Crystal record: NaCrMo2O8 (C2/c)

The starting structure is that of LiCrW2O8 (C2/c), with W replaced by Mo, and Li replaced by Na.

VASP relaxed the atoms and the lattice in PBE+U, with PBE PAW potentials (O, Na_pv, Cr_pv, Mo_pv), a 520 eV cutoff, Gaussian smearing of 0.05 eV, U = 3.7 eV on Cr d, U = 4.38 eV on Mo d and 3×3×5 k-points along the computed cell's own vectors. r2SCAN was run once at that geometry, with no U, from the same starting spins. Its potential for Cr has the 3p shell in the core. The spins are collinear and spin–orbit coupling is left out, so no moment has an orbital part. An atom's moment is the part within a sphere round it, so the atoms' moments needn't add up to the cell's. In a test, such moments on V to Ni lay typically 0.2 to 0.4 μB from measured ordered moments. In a test, a search of spin orders like the one below ended with antiparallel spins for three in four known antiferromagnets, and with parallel ones for seven in eight ferromagnets.

Computing times, on virtual CPUs of a shared Intel Xeon server
Method | k-points | Work | Runs | Total CPU time
PBE+U (VASP) | 3×3×5 | 1 cell of 24 atoms, relaxed | 4 | 82 min
r2SCAN (VASP) | 3×3×5 | 1 cell of 24 atoms, fixed geometry | 1 | 47 min
A total includes any relaxation, mostly from another method's geometry, and further runs for band edges, spin states, other properties or references, whose cells and meshes can differ.

The PBE+U formation energy is against the pure elements, each relaxed by the same method but with no U on Cr or Mo. It includes the fitted corrections of Wang et al. (2021) that the Materials Project uses: −0.687 eV for each O, −1.999 eV for each Cr and −3.202 eV for each Mo. In a test on known compounds, such values lay typically 0.05 eV per atom from measured enthalpies, and over 0.18 in one case of ten. It doesn't show whether the crystal is stable against other compounds.

The crystal is monoclinic (C2/c). Its 24-atom cell in fractional coordinates:
a, b, c = 7.549, 7.549, 5.029 Å; α, β, γ = 90.9°, 90.9°, 101.06°
O 0.4314 0.3031 0.4099
O 0.6969 0.5686 0.0901
O 0.5686 0.6969 0.5901
O 0.3031 0.4314 0.9099
O 0.5607 0.2081 0.9114
O 0.7919 0.4393 0.5886
O 0.4393 0.7919 0.0886
O 0.2081 0.5607 0.4114
O 0.8824 0.806 0.4873
O 0.194 0.1176 0.0127
O 0.1176 0.194 0.5127
O 0.806 0.8824 0.9873
O 0.0638 0.6705 0.8741
O 0.3295 0.9362 0.6259
O 0.9362 0.3295 0.1259
O 0.6705 0.0638 0.3741
Na 0.8601 0.1399 0.75
Na 0.1399 0.8601 0.25
Cr 0.6744 0.3256 0.25
Cr 0.3256 0.6744 0.75
Mo 0.3505 0.1673 0.7302
Mo 0.8327 0.6495 0.7698
Mo 0.6495 0.8327 0.2698
Mo 0.1673 0.3505 0.2302

Spin moments in μB, in the same order of atoms:
PBE+U: −0.02 −0.02 0.02 0.02 −0.02 −0.02 0.02 0.02 0.01 0.01 −0.01 −0.01 0.02 0.02 −0.02 −0.02 0.00 0.00 2.90 −2.90 0.02 0.02 −0.02 −0.02
r2SCAN: −0.01 −0.01 0.01 0.01 −0.02 −0.02 0.02 0.02 0.01 0.01 −0.01 −0.01 0.02 0.02 −0.02 −0.02 0.00 0.00 2.81 −2.81 0.02 0.02 −0.02 −0.02

Net spin moment of the 24-atom cell: PBE+U gives 0.00 μB, r2SCAN gives 0.00 μB
Formation energy: PBE+U gives −2.144 eV/atom
Volume: PBE+U gives 11.72 Å³ per atom

In PBE+U the state given has antiparallel spins that cancel, and a gap at the computed k-points. Its spins started with sizes of 4 μB on Cr. The crystal was first relaxed from a start with parallel spins, and one other pattern of signs was then tried at that geometry. That lay 3 meV per atom of Cr below the first state, so it was relaxed in its turn and is the one given. The first had parallel spins, with a net moment of 6.00 μB for this cell. So small a difference leaves the true order open. The relaxation kept the symmetry of the atoms and their starting spins. Any distortions of under 0.02 Å were then averaged out.